Relaxed structures: CsReF6

In CsReF6, one F atom in 18 was replaced by O, Cl or Br. All runs used one cell of 24 atoms, in which the atoms and the lattice relaxed.

CsReF6 (R-3), spin-polarized, relaxed in PBEsol:
{"group": "R-3", "cell": {"a": 8.045, "c": 8.049}, "sites": [["Cs", "3a", 0, 0, 0], ["F", "18f", 0.1036, 0.8826, 0.6366], ["Re", "3b", 0, 0, 0.5]]}

O substituting for F in CsReF6 (R-3), 1 in 18, spin-polarized, relaxed in PBEsol:
24
Lattice="4.0104 6.97 -0.0218 4.0161 -6.9734 0.0166 0.0055 0.0227 -8.1079" pbc="T T T"
F 2.677 -1.726 -7.97
F 5.311 -1.633 -7.975
Cs 4.017 6.808 -8.028
F 4.076 -3.989 -7.732
Re 4.02 -2.368 -6.788
F 3.963 -0.746 -5.842
F 2.727 -3.097 -5.599
F 5.364 -3.002 -5.604
Cs 4.019 2.426 -5.366
F 6.673 0.684 -5.241
F 1.304 0.793 -5.235
F 4.073 5.543 -5.053
Re 4.012 -6.774 -3.971
O 3.955 -5.33 -3.095
F 6.744 -0.724 -2.933
F 1.344 -0.615 -2.927
Cs 4.014 -2.152 -2.749
F 4.08 0.886 -2.607
F 2.652 3.116 -2.352
F 5.319 3.22 -2.335
Re 4.014 2.306 -1.328
F 2.707 1.394 -0.322
F 5.373 1.495 -0.305
F 3.95 3.731 -0.056

Cl substituting for F in CsReF6 (R-3), 1 in 18, spin-polarized, relaxed in PBEsol:
24
Lattice="4.0397 7.1334 0.034 4.045 -7.1365 -0.0362 0.0022 -0.0406 -8.2406" pbc="T T T"
F 4.017 3.719 -8.21
Cs 4.038 6.825 -8.175
F 5.345 -1.796 -8.054
F 2.73 -1.814 -8.042
F 4.054 -4.121 -7.692
Re 4.046 -2.461 -6.83
F 4.039 -0.802 -5.947
F 2.741 -3.106 -5.61
F 5.367 -3.088 -5.621
Cs 4.05 2.494 -5.413
F 4.059 5.553 -5.406
F 1.333 0.717 -5.337
F 6.757 0.696 -5.349
Re 4.044 7.079 -4.214
F 1.328 -0.891 -3.199
F 6.77 -0.913 -3.21
Cl 4.029 -5.401 -2.858
Cs 4.045 -2.019 -2.745
F 4.061 1.029 -2.679
F 2.722 3.319 -2.287
F 5.358 3.343 -2.255
Re 4.038 2.394 -1.32
F 2.706 1.452 -0.391
F 5.365 1.476 -0.359

Br substituting for F in CsReF6 (R-3), 1 in 18, spin-polarized, relaxed in PBEsol:
24
Lattice="4.0435 7.2246 0.0742 4.0558 -7.2316 -0.0775 0.0035 -0.0882 -8.2837" pbc="T T T"
F 4.039 3.728 -8.193
Cs 4.041 6.832 -8.159
F 5.36 -1.804 -8.063
F 2.736 -1.805 -8.036
F 4.048 -4.138 -7.867
Re 4.057 -2.545 -6.883
F 4.065 -0.947 -5.887
F 2.744 -3.261 -5.718
F 5.389 -3.262 -5.746
F 6.774 0.576 -5.451
F 1.337 0.591 -5.436
Cs 4.065 2.46 -5.425
F 4.056 5.522 -5.398
Re 4.047 7.083 -4.249
F 1.325 -0.96 -3.253
F 6.778 -0.976 -3.268
Br 4.046 -5.427 -2.944
Cs 4.05 -1.935 -2.705
F 4.053 1.111 -2.65
F 2.728 3.415 -2.216
F 5.366 3.42 -2.201
Re 4.043 2.466 -1.276
F 2.712 1.515 -0.354
F 5.369 1.522 -0.338
